Relaxed structures: HfTiO4

In HfTiO4, a fraction x of the Hf atoms was replaced by Zr. Every composition used one cell of 12 atoms with 2 of these sites, and the atoms and the lattice relaxed.

HfZrTi2O8 (P1), relaxed in PBEsol (VASP):
12
Lattice="4.9462 0.0062 0.006 0.0062 5.0424 -0.0032 -0.8446 -0.0043 5.0445" pbc="T T T"
Zr 3.527 2.722 0.207
O 0.369 1.779 0.497
O 2.015 3.809 1.207
O 2.53 1.168 1.42
O 4.301 3.412 2.135
Ti 0.967 2.234 2.334
Ti 3.138 4.765 2.711
O -0.197 0.888 2.929
O 1.575 3.705 3.622
O 2.077 1.274 3.832
O 3.758 4.319 4.559
Hf 0.587 0.191 4.83
